Computed properties of IrCo2Pt (P3m1)

This crystal was modelled from IrCo2Ni (P3m1; itself made from IrCo3 by substitution) by replacing Ni by Pt.

How was it computed?
GPAW relaxed the cell in PBE, with GPAW's PBE PAW data sets, plane waves to 650 eV, Gaussian smearing of 0.1 eV. That geometry also served for r2SCAN (VASP). A copy was also relaxed with the machine-learned potential MACE-MPA-0.

Computing times, on virtual CPUs of a shared server
Method | k-points | One run
PBE (GPAW) | 17×17×5 | 97 s on 8 CPUs
r2SCAN (VASP) | 17×17×5 | not given
MACE-MPA-0 | n/a | under 1 s on 1 CPU
One run is the wall time to compute the 4-atom cell from scratch, at fixed geometry with those k-points, plus any analysis of its bands, orbitals and charges, which differs between methods.

The density of states is a broadened average over interpolated bands, and can be 20% or more from the value at the Fermi level itself. The Fermi velocity is from interpolated bands, which at times puts it 10 to 20% too low. Bulk IrCo2Pt was computed with parallel spins. At its relaxed geometry under PBE, one antiparallel start ends about 270 meV per magnetic atom higher, and no other order was tried.

Where are the atoms?
The crystal is trigonal, P3m1 (No. 156), with a = 2.681 Å, c = 8.569 Å. Its sites are Co 1b (1/3, 2/3, 0.017), 1a (0, 0, 0.239); Pt 1a (0, 0, 0.764); Ir 1b (1/3, 2/3, 0.480).

What is known of its stability?
At 0 K, MACE-MPA-0 finds no imaginary vibration in a supercell of 64 atoms. In PBE it is unstable against its elements.

What does the calculation predict?
Property | PBE | MACE-MPA-0 | r2SCAN
Formation energy (eV/atom) | 0.057 | 0.059 | n/a
Spin moment per atom (μB) | 1.02 | n/a | 1.20
Volume per atom (Å³) | 13.34 | 13.35 | n/a
Bulk modulus (GPa) | n/a | 261 | n/a
Density of states at E_F (states/eV per atom) | 1.16 | n/a | 0.81
Mean Fermi velocity (10⁵ m/s) | 3.0 | n/a | 3.7

It has no band gap in PBE, and the states at the Fermi level are mainly Co d, Ir d and Pt d.